Computed properties of BaCoCu2 (R-3m)

This crystal was modelled from BaNiCu2 (R-3m) by replacing Ni by Co.

Method
r2SCAN: meta-GGA DFT (our DFT code), gave the structure
PBEsol: plane-wave DFT (our DFT code), relaxed for itself
PET-OMat-S: machine-learned potential, relaxed for itself

Computing times, on virtual CPUs of a shared AMD EPYC server
Method | k-points | One run
r2SCAN (our DFT code) | 12×12×12 | 1.7 min on 2 CPUs
PBEsol (our DFT code) | 12×12×12 | 92 s on 1 CPU
r2SCAN+SOC (VASP) | 12×12×12 | not given
v2-sregTM (VASP) | 12×12×12 | not given
r2SCAN+rVV10 (our DFT code) | 12×12×12 | 2 min on 1 CPU
HISS (our DFT code) | 10×10×10 | 1.8 min on 16 CPUs
PET-OMat-S | n/a | under 1 s on 1 CPU
PBEsol+DMFT (w2dynamics) | 12×12×12 | not given
One run is the wall time to compute the 4-atom cell from scratch, at fixed geometry with those k-points, plus any analysis of its bands, orbitals and charges, which differs between methods. DMFT's k-points and times are for primitive cells, which can have fewer atoms, and one run covers its bands and all the iterations of its loop.

r2SCAN tends to overstate a metal's moments. The density of states is a broadened average over interpolated bands, and can be 20% or more from the value at the Fermi level itself. Bulk BaCoCu2 was computed with parallel spins. At its relaxed geometry under PBEsol, the lower of two antiparallel starts ends within 15 meV per magnetic atom, so the true order is left open. That test may not hold for r2SCAN, which finds much larger moments.

Structure
data_BaCoCu2
_symmetry_space_group_name_H-M 'R-3m'
_symmetry_Int_Tables_number 166
_cell_length_a 4.209
_cell_length_b 4.209
_cell_length_c 17.011
_cell_angle_alpha 90
_cell_angle_beta 90
_cell_angle_gamma 120
loop_
_atom_site_label
_atom_site_fract_x
_atom_site_fract_y
_atom_site_fract_z
Co1 0 0 0.5
Cu1 0 0 0.1871
Ba1 0 0 0

Properties
Property | Method and value
Formation energy (eV/atom) | r2SCAN gives 0.146, PBEsol gives 0.191, PET-OMat-S gives 0.168
Spin moment per atom (μB) | r2SCAN gives 0.53, PBEsol gives 0.24
Volume per atom (Å³) | r2SCAN gives 21.74, PBEsol gives 19.92, PET-OMat-S gives 21.09
Bulk modulus (GPa) | r2SCAN gives 56, PBEsol gives 64, PET-OMat-S gives 50
Density of states at E_F (states/eV per atom) | r2SCAN gives 0.53, PBEsol gives 1.04

It has no band gap in r2SCAN. Dynamical mean-field theory (PBEsol+DMFT in w2dynamics; U = 7.3 eV and J = 0.88 eV on Co d) describes the paramagnet at 600 K. Such results depend on U and J. The paramagnet is a metal whose quasiparticles are damped, so its mass enhancement is rough. It has a mass enhancement of 3.4 and unscreened d moments of up to 1.2 μB.

Stability
At 0 K, PBEsol finds no imaginary vibration at the zone centre. In r2SCAN it is unstable against its elements.